Relaxed structures: CeCu2Si2

Films of CeCu2Si2 with (100) faces were cut to different thicknesses. Each has the bulk's composition, and bare surfaces. The in-plane lattice was held at the bulk's, and all atoms relaxed.

The (100) surface of CeCu2Si2 (I4/mmm), 4.0 Å film, relaxed in PBEsol (GPAW):
10
Lattice="9.7317 0 0 0 4.0395 0 0 0 15.0164" pbc="T T F"
Si 1.214 2.02 6.463
Si 8.518 2.02 6.463
Cu 2.394 0 6.566
Cu 7.337 0 6.566
Ce 4.866 2.02 6.692
Ce 0 0 8.325
Cu 2.471 2.02 8.45
Cu 7.26 2.02 8.45
Si 3.652 0 8.554
Si 6.08 0 8.554

The (100) surface of CeCu2Si2 (I4/mmm), 6.0 Å film, relaxed in PBEsol (GPAW):
15
Lattice="9.7317 0 0 0 4.0395 0 0 0 17.0329" pbc="T T F"
Si 1.194 2.02 6.419
Si 8.538 2.02 6.419
Cu 2.362 0 6.614
Cu 7.37 0 6.614
Ce 4.866 2.02 6.589
Ce 0 0 8.516
Si 3.707 0 8.516
Si 6.025 0 8.516
Cu 2.392 2.02 8.516
Cu 7.339 2.02 8.516
Cu 2.362 0 10.419
Cu 7.37 0 10.419
Ce 4.866 2.02 10.444
Si 1.194 2.02 10.614
Si 8.538 2.02 10.614
